Relaxed structures: MgTbPb

In MgTbPb, a fraction x of the Mg atoms was replaced by Li. Every composition used one cell of 12 atoms with 4 of these sites, and the atoms and the lattice relaxed.

MgTbPb (F-43m), spin-polarized, relaxed in PBEsol (VASP):
{"group": "F-43m", "cell": {"a": 6.94}, "sites": [["Mg", "4c", 0.25, 0.25, 0.25], ["Pb", "4a", 0, 0, 0], ["Tb", "4b", 0, 0, 0.5]]}

LiTbPb (F-43m), spin-polarized, relaxed in PBEsol (VASP):
{"group": "F-43m", "cell": {"a": 6.62}, "sites": [["Li", "4c", 0.25, 0.25, 0.25], ["Pb", "4a", 0, 0, 0], ["Tb", "4b", 0, 0, 0.5]]}
